Relaxed structures: VMoC

In VMoC, every V atom was replaced by Ti or W. Each began in the structure of VMoC, and the atoms and the lattice relaxed within its symmetry.

VMoC (I-4m2), relaxed in PBE (GPAW):
{"group": "I-4m2", "cell": {"a": 4.193, "c": 8.183}, "sites": [["C", "2b", 0, 0, 0.5], ["C", "2d", 0, 0.5, 0.75], ["Mo", "4f", 0, 0.5, 0.5048], ["V", "4e", 0, 0, 0.2536]]}

TiMoC (I-4m2), held on the lattice of VMoC, relaxed in PBEsol (our DFT code):
{"group": "I-4m2", "cell": {"a": 4.155, "c": 8.065}, "sites": [["C", "2b", 0, 0, 0.5], ["C", "2d", 0, 0.5, 0.75], ["Mo", "4f", 0, 0.5, 0.5075], ["Ti", "4e", 0, 0, 0.2475]]}

TiMoC (I-4m2), held on the lattice of VMoC, relaxed in PBE (GPAW):
{"group": "I-4m2", "cell": {"a": 4.193, "c": 8.183}, "sites": [["C", "2b", 0, 0, 0.5], ["C", "2d", 0, 0.5, 0.75], ["Mo", "4f", 0, 0.5, 0.509], ["Ti", "4e", 0, 0, 0.2487]]}

TiMoC (I-4m2), held on the lattice of VMoC, relaxed in r2SCAN (our DFT code):
{"group": "I-4m2", "cell": {"a": 4.185, "c": 8.094}, "sites": [["C", "2b", 0, 0, 0.5], ["C", "2d", 0, 0.5, 0.75], ["Mo", "4f", 0, 0.5, 0.5081], ["Ti", "4e", 0, 0, 0.2471]]}
